Relaxed structures: WGe2

The crystal structure of WGe2 was changed from P6222 to MoSi2 type or AlB2 type. The composition was held, and the atoms and the lattice relaxed within each structure's symmetry.

WGe2 (P6222), relaxed in BEEF-vdW (VASP):
{"group": "P6_222", "cell": {"a": 4.86, "c": 6.826}, "sites": [["Ge", "6i", 0.1662, 0.3323, 0], ["W", "3c", 0, 0.5, "2/3"]]}

WGe2 (I4/mmm), relaxed in BEEF-vdW (VASP):
{"group": "I4/mmm", "cell": {"a": 3.345, "c": 8.301}, "sites": [["Ge", "4e", 0, 0, 0.3376], ["W", "2a", 0, 0, 0]]}
